Relaxed structures: Hf2ZrO6

Hydrostatic pressure was applied to Hf2ZrO6. The atoms and the lattice relaxed at each pressure.

Hf2ZrO6 (Immm), at 3 GPa, relaxed in r2SCAN (VASP):
{"group": "Immm", "cell": {"a": 3.56, "b": 5.035, "c": 10.679}, "sites": [["Hf", "4i", 0, 0, 0.3329], ["O", "4h", 0, 0.2473, 0.5], ["O", "8l", 0, 0.2514, 0.1678], ["Zr", "2a", 0, 0, 0]]}

Hf2ZrO6 (Immm), at 3 GPa, relaxed in PBEsol (VASP):
{"group": "Immm", "cell": {"a": 3.548, "b": 5.018, "c": 10.643}, "sites": [["Hf", "4i", 0, 0, 0.333], ["O", "4h", 0, 0.2476, 0.5], ["O", "8l", 0, 0.2512, 0.1677], ["Zr", "2a", 0, 0, 0]]}

Hf2ZrO6 (Immm), at 6 GPa, relaxed in r2SCAN (VASP):
{"group": "Immm", "cell": {"a": 3.548, "b": 5.018, "c": 10.642}, "sites": [["Hf", "4i", 0, 0, 0.3329], ["O", "4h", 0, 0.2473, 0.5], ["O", "8l", 0, 0.2514, 0.1678], ["Zr", "2a", 0, 0, 0]]}

Hf2ZrO6 (Immm), at 6 GPa, relaxed in PBEsol (VASP):
{"group": "Immm", "cell": {"a": 3.535, "b": 5.0, "c": 10.606}, "sites": [["Hf", "4i", 0, 0, 0.333], ["O", "4h", 0, 0.2476, 0.5], ["O", "8l", 0, 0.2512, 0.1677], ["Zr", "2a", 0, 0, 0]]}

Hf2ZrO6 (Immm), at 9 GPa, relaxed in r2SCAN (VASP):
{"group": "Immm", "cell": {"a": 3.536, "b": 5.001, "c": 10.607}, "sites": [["Hf", "4i", 0, 0, 0.3329], ["O", "4h", 0, 0.2473, 0.5], ["O", "8l", 0, 0.2514, 0.1678], ["Zr", "2a", 0, 0, 0]]}

Hf2ZrO6 (Immm), at 9 GPa, relaxed in PBEsol (VASP):
{"group": "Immm", "cell": {"a": 3.524, "b": 4.983, "c": 10.57}, "sites": [["Hf", "4i", 0, 0, 0.333], ["O", "4h", 0, 0.2476, 0.5], ["O", "8l", 0, 0.2512, 0.1676], ["Zr", "2a", 0, 0, 0]]}
